Crystal record: Ni6Fe4CoPt (P1)

This crystal was modelled from Mn3Fe2Co (Cm; itself made from Fe by substitution) by replacing Mn by Ni, then replacing 50% of the Co by Pt in an ordered pattern.

The geometry is from r2SCAN (VASP, 450 eV cutoff). Values from PBEsol (VASP) and the machine-learned potential MACE-MPA-0 follow a separate relaxation.

Computing times, on virtual CPUs of a shared Intel Xeon server
Method | k-points | One run
r2SCAN (VASP) | 7×6×5 | 15 min on 16 CPUs
PBEsol (VASP) | 7×6×5 | 4.1 min on 16 CPUs
MACE-MPA-0 | n/a | under 1 s on 1 CPU
One run is the wall time to compute the 12-atom cell from scratch, at fixed geometry with those k-points, plus any analysis of its bands, orbitals and charges, which differs between methods.

r2SCAN tends to overstate a metal's moments. The density of states is a broadened average over interpolated bands, and can be 20% or more from the value at the Fermi level itself. The spins were started parallel, and another order may lie lower.

The crystal is triclinic (P1). Its primitive cell in fractional coordinates:
a, b, c = 4.442, 5.561, 6.19 Å; α, β, γ = 69.87°, 91.6°, 75.6°
Ni 0.005 0.9889 0.9968
Ni 0.5079 0.5004 0.4949
Ni 0.5847 0.7397 0.0902
Ni 0.0751 0.2534 0.577
Ni 0.8323 0.5076 0.834
Ni 0.3276 0.9966 0.3348
Fe 0.1614 0.5098 0.1784
Fe 0.6664 0.0014 0.6633
Fe 0.7633 0.2416 0.2523
Fe 0.2508 0.7555 0.7382
Pt 0.4162 0.2517 0.9189
Co 0.9093 0.7534 0.4213

Property | r2SCAN | PBEsol | MACE-MPA-0
Formation energy (eV/atom) | −0.090 | −0.040 | −0.052
Spin moment per atom (μB) | 1.51 | 1.36 | n/a
Volume per atom (Å³) | 11.50 | 11.13 | 11.79
Bulk modulus (GPa) | n/a | n/a | 189
Density of states within 0.4 eV of E_F (states/eV per atom) | 0.76 | 1.04 | n/a

It has no band gap in r2SCAN, and the states at the Fermi level are mainly Ni d and Fe d.

At 0 K, MACE-MPA-0 finds no imaginary vibration in a supercell of 24 atoms. Its r2SCAN energy of mixing from Ni3Fe2Co and Ni3Fe2Pt in the Cm structure is +5 meV/atom.